Relaxed structures: Cs2MoTlF6

Films of Cs2MoTlF6 with (110) faces were cut to different thicknesses. Each has the bulk's composition, and bare surfaces. Indices refer to the conventional cell of the ordered crystal (Fm-3m). The in-plane lattice was held at the bulk's, and all atoms relaxed.

Cs2MoTlF6 (Fm-3m), spin-polarized, relaxed in r2SCAN:
{"group": "Fm-3m", "cell": {"a": 9.402}, "sites": [["Cs", "8c", 0.25, 0.25, 0.25], ["F", "24e", 0, 0, 0.2186], ["Mo", "4a", 0, 0, 0], ["Tl", "4b", 0, 0, 0.5]]}

The (110) surface of Cs2MoTlF6 (Fm-3m), 6.8 Å film, spin-polarized, relaxed in r2SCAN:
20
Lattice="9.402 0 0 0 6.6482 0 0 0 19.3127" pbc="T T F"
F 4.701 1.81 7.089
F 4.701 4.838 7.089
Tl 0 3.324 7.747
Cs 2.611 0 8.002
Cs 6.791 0 8.002
F 2.621 3.324 8.425
Mo 4.701 3.324 8.412
F 6.781 3.324 8.425
F 0 1.517 9.413
F 0 5.131 9.413
F 4.701 1.807 9.9
F 4.701 4.841 9.9
Mo 0 0 10.901
F 2.08 0 10.888
F 7.322 0 10.888
Cs 2.09 3.324 11.311
Cs 7.312 3.324 11.311
Tl 4.701 0 11.565
F 0 1.514 12.224
F 0 5.135 12.224

The (110) surface of Cs2MoTlF6 (Fm-3m), 6.8 Å film, spin-polarized, relaxed in PBE:
20
Lattice="9.5615 0 0 0 6.761 0 0 0 19.3127" pbc="T T F"
F 4.781 1.852 7.09
F 4.781 4.909 7.09
Tl 0 3.38 7.734
Cs 2.667 0 7.967
Cs 6.894 0 7.967
F 2.689 3.38 8.427
Mo 4.781 3.38 8.42
F 6.872 3.38 8.427
F 0 1.503 9.375
F 0 5.258 9.375
F 4.781 1.878 9.937
F 4.781 4.883 9.937
Mo 0 0 10.892
F 2.091 0 10.886
F 7.47 0 10.886
Cs 2.114 3.38 11.346
Cs 7.448 3.38 11.346
Tl 4.781 0 11.579
F 0 1.528 12.222
F 0 5.233 12.222

The (110) surface of Cs2MoTlF6 (Fm-3m), 10.1 Å film, spin-polarized, relaxed in r2SCAN:
30
Lattice="9.402 0 0 0 6.6482 0 0 0 22.6933" pbc="T T F"
F 4.701 1.748 6.826
F 4.701 4.9 6.826
Cs 2.673 0 8.025
Cs 6.729 0 8.025
Tl 0 3.324 8.103
Mo 4.701 3.324 8.096
F 2.619 3.324 8.227
F 6.783 3.324 8.227
F 4.701 1.856 9.562
F 4.701 4.792 9.562
F 0 1.48 9.876
F 0 5.168 9.876
Mo 0 0 11.347
F 2.041 0 11.347
Tl 4.701 0 11.347
F 7.361 0 11.347
Cs 2.445 3.324 11.347
Cs 6.957 3.324 11.347
F 0 1.48 12.817
F 0 5.168 12.817
F 4.701 1.856 13.131
F 4.701 4.792 13.131
F 2.619 3.324 14.466
F 6.783 3.324 14.466
Tl 0 3.324 14.59
Mo 4.701 3.324 14.597
Cs 2.673 0 14.668
Cs 6.729 0 14.668
F 4.701 1.748 15.867
F 4.701 4.9 15.867

The (110) surface of Cs2MoTlF6 (Fm-3m), 10.1 Å film, spin-polarized, relaxed in PBE:
30
Lattice="9.5615 0 0 0 6.761 0 0 0 22.6933" pbc="T T F"
F 4.781 1.806 6.751
F 4.781 4.955 6.751
Cs 2.747 0 7.892
Cs 6.815 0 7.892
Mo 4.781 3.38 8.044
Tl 0 3.38 8.095
F 2.685 3.38 8.146
F 6.876 3.38 8.146
F 4.781 1.888 9.513
F 4.781 4.873 9.513
F 0 1.484 9.864
F 0 5.277 9.864
Mo 0 0 11.347
F 2.058 0 11.347
Tl 4.781 0 11.347
F 7.503 0 11.347
Cs 2.5 3.38 11.347
Cs 7.061 3.38 11.347
F 0 1.484 12.829
F 0 5.277 12.829
F 4.781 1.888 13.181
F 4.781 4.873 13.181
F 2.685 3.38 14.547
F 6.876 3.38 14.547
Tl 0 3.38 14.598
Mo 4.781 3.38 14.649
Cs 2.747 0 14.801
Cs 6.815 0 14.801
F 4.781 1.806 15.942
F 4.781 4.955 15.942

The (110) surface of Cs2MoTlF6 (Fm-3m), 13.5 Å film, spin-polarized, relaxed in r2SCAN:
40
Lattice="9.402 0 0 0 6.6482 0 0 0 26.0738" pbc="T T F"
F 4.701 1.784 7.008
F 4.701 4.864 7.008
Tl 0 3.324 7.899
Cs 2.655 0 8.091
Cs 6.747 0 8.091
Mo 4.701 3.324 8.311
F 2.617 3.324 8.404
F 6.785 3.324 8.404
F 0 1.491 9.6
F 0 5.157 9.6
F 4.701 1.839 9.789
F 4.701 4.809 9.789
Mo 0 0 11.069
F 2.057 0 11.104
F 7.345 0 11.104
Cs 2.378 3.324 11.398
Cs 7.024 3.324 11.398
Tl 4.701 0 11.581
F 0 1.438 12.517
F 0 5.21 12.517
F 4.701 1.886 13.557
F 4.701 4.763 13.557
Tl 0 3.324 14.493
Cs 2.323 0 14.676
Cs 7.079 0 14.676
F 2.644 3.324 14.97
Mo 4.701 3.324 15.005
F 6.758 3.324 14.97
F 0 1.485 16.285
F 0 5.163 16.285
F 4.701 1.833 16.474
F 4.701 4.816 16.474
F 2.084 0 17.67
F 7.318 0 17.67
Mo 0 0 17.763
Cs 2.046 3.324 17.983
Cs 7.356 3.324 17.983
Tl 4.701 0 18.175
F 0 1.54 19.066
F 0 5.108 19.066

The (110) surface of Cs2MoTlF6 (Fm-3m), 13.5 Å film, spin-polarized, relaxed in PBE:
40
Lattice="9.5615 0 0 0 6.761 0 0 0 26.0738" pbc="T T F"
F 4.781 1.831 6.918
F 4.781 4.93 6.918
Tl 0 3.38 7.838
Cs 2.72 0 7.98
Cs 6.841 0 7.98
Mo 4.781 3.38 8.231
F 2.684 3.38 8.299
F 6.877 3.38 8.299
F 0 1.485 9.536
F 0 5.276 9.536
F 4.781 1.884 9.723
F 4.781 4.877 9.723
Mo 0 0 11.03
F 2.073 0 11.049
F 7.489 0 11.049
Cs 2.403 3.38 11.32
Cs 7.158 3.38 11.32
Tl 4.781 0 11.549
F 0 1.463 12.48
F 0 5.298 12.48
F 4.781 1.918 13.594
F 4.781 4.843 13.594
Tl 0 3.38 14.524
Cs 2.377 0 14.754
Cs 7.184 0 14.754
F 2.708 3.38 15.025
Mo 4.781 3.38 15.043
F 6.854 3.38 15.025
F 0 1.497 16.351
F 0 5.264 16.351
F 4.781 1.896 16.538
F 4.781 4.865 16.538
Mo 0 0 17.843
F 2.096 0 17.774
F 7.465 0 17.774
Cs 2.06 3.38 18.094
Cs 7.501 3.38 18.094
Tl 4.781 0 18.236
F 0 1.549 19.156
F 0 5.212 19.156
